Relaxed structures: B5N4P

In B5N4P, a fraction x of the B atoms was replaced by Al. Every composition used one cell of 10 atoms with 5 of these sites, and the atoms and the lattice relaxed.

AlB4N4P (Cm), relaxed in r2SCAN (VASP):
{"group": "Cm", "cell": {"a": 14.532, "b": 2.797, "c": 4.003, "beta": 105.56}, "sites": [["Al", "2a", 0.3002, 0.5, 0.7776], ["B", "2a", 0.0053, 0, 0.0784], ["B", "2a", 0.111, 0.5, 0.5997], ["B", "2a", 0.1951, 0, 0.1834], ["B", "2a", 0.3894, 0, 0.3745], ["N", "2a", 0.1087, 0, 0.3683], ["N", "2a", 0.1928, 0.5, 0.9504], ["N", "2a", 0.2927, 0, 0.4728], ["N", "2a", 0.405, 0.5, 0.1752], ["P", "2a", 0.4999, 0, 0.7698]]}

AlB4N4P (Cm), relaxed in PBEsol (VASP):
{"group": "Cm", "cell": {"a": 14.502, "b": 2.784, "c": 4.003, "beta": 105.49}, "sites": [["Al", "2a", 0.3007, 0.5, 0.7778], ["B", "2a", 0.0058, 0, 0.083], ["B", "2a", 0.1111, 0.5, 0.5978], ["B", "2a", 0.1946, 0, 0.1811], ["B", "2a", 0.3891, 0, 0.3735], ["N", "2a", 0.1088, 0, 0.369], ["N", "2a", 0.1921, 0.5, 0.9503], ["N", "2a", 0.2922, 0, 0.4686], ["N", "2a", 0.4057, 0.5, 0.1785], ["P", "2a", 0.4998, 0, 0.7702]]}

Al3B2N4P (Imm2), relaxed in PBEsol (VASP):
{"group": "Imm2", "cell": {"a": 2.809, "b": 15.82, "c": 4.355}, "sites": [["Al", "2a", 0, 0, 0.8463], ["Al", "4d", 0, 0.1996, 0.0216], ["B", "4d", 0, 0.3779, 0.0192], ["N", "4d", 0, 0.117, 0.7127], ["N", "4d", 0, 0.3032, 0.7965], ["P", "2b", 0, 0.5, 0.8037]]}

Al4BN4P (Cm), unstable to distortion according to a learned potential, relaxed in PBEsol (VASP):
{"group": "Cm", "cell": {"a": 16.999, "b": 3.064, "c": 4.241, "beta": 103.69}, "sites": [["Al", "2a", 0.0059, 0, 0.1337], ["Al", "2a", 0.1255, 0.5, 0.61], ["Al", "2a", 0.2922, 0.5, 0.778], ["Al", "2a", 0.3755, 0, 0.3421], ["B", "2a", 0.2024, 0, 0.2142], ["N", "2a", 0.1247, 0, 0.3491], ["N", "2a", 0.206, 0.5, 0.9991], ["N", "2a", 0.2814, 0, 0.5043], ["N", "2a", 0.3872, 0.5, 0.1084], ["P", "2a", 0.4992, 0, 0.7111]]}

Al5N4P (Imm2), relaxed in PBEsol (VASP):
{"group": "Imm2", "cell": {"a": 3.195, "b": 16.546, "c": 4.513}, "sites": [["Al", "2a", 0, 0, 0.1062], ["Al", "4d", 0, 0.2008, 0.9827], ["Al", "4d", 0, 0.3813, 0.9768], ["N", "4d", 0, 0.1111, 0.2483], ["N", "4d", 0, 0.2934, 0.2431], ["P", "2b", 0, 0.5, 0.2419]]}
